Relaxed structures: IrO2

Films of IrO2 with (110) faces were cut to different thicknesses. Each has the bulk's composition, and bare surfaces. The in-plane lattice was held at the bulk's, and all atoms relaxed.

The (110) surface of IrO2 (P42/mnm), 6.3 Å film, relaxed in PBEsol:
12
Lattice="3.1544 0 0 0 6.3227 0 0 0 18.5793" pbc="T T F"
O 0 0 6.468
Ir 1.577 0 7.639
O 1.577 1.96 7.659
O 1.577 4.363 7.659
Ir 0 3.161 7.803
O 0 0 8.849
O 0 3.161 9.731
Ir 0 0 10.777
O 1.577 1.201 10.921
Ir 1.577 3.161 10.94
O 1.577 5.122 10.921
O 0 3.161 12.112

The (110) surface of IrO2 (P42/mnm), 9.5 Å film, relaxed in PBEsol:
18
Lattice="3.1544 0 0 0 6.3227 0 0 0 21.7412" pbc="T T F"
O 0 0 6.515
O 1.577 1.962 7.621
O 1.577 4.361 7.621
Ir 1.577 0 7.673
Ir 0 3.161 7.738
O 0 0 8.909
O 0 3.161 9.657
Ir 0 0 10.871
O 1.577 1.209 10.871
Ir 1.577 3.161 10.871
O 1.577 5.114 10.871
O 0 3.161 12.084
O 0 0 12.832
Ir 0 3.161 14.004
Ir 1.577 0 14.068
O 1.577 1.962 14.121
O 1.577 4.361 14.121
O 0 0 15.226

The (110) surface of IrO2 (P42/mnm), 12.6 Å film, relaxed in PBEsol:
24
Lattice="3.1544 0 0 0 6.3227 0 0 0 24.9031" pbc="T T F"
O 0 0 6.497
O 1.577 1.961 7.637
O 1.577 4.362 7.637
Ir 1.577 0 7.658
Ir 0 3.161 7.769
O 0 0 8.886
O 0 3.161 9.694
Ir 0 0 10.833
O 1.577 1.209 10.849
O 1.577 5.114 10.849
Ir 1.577 3.161 10.896
O 0 3.161 12.117
O 0 0 12.786
Ir 1.577 0 14.007
O 1.577 1.953 14.054
Ir 0 3.161 14.07
O 1.577 4.37 14.054
O 0 0 15.209
O 0 3.161 16.018
Ir 0 0 17.135
Ir 1.577 3.161 17.245
O 1.577 1.2 17.266
O 1.577 5.123 17.266
O 0 3.161 18.406
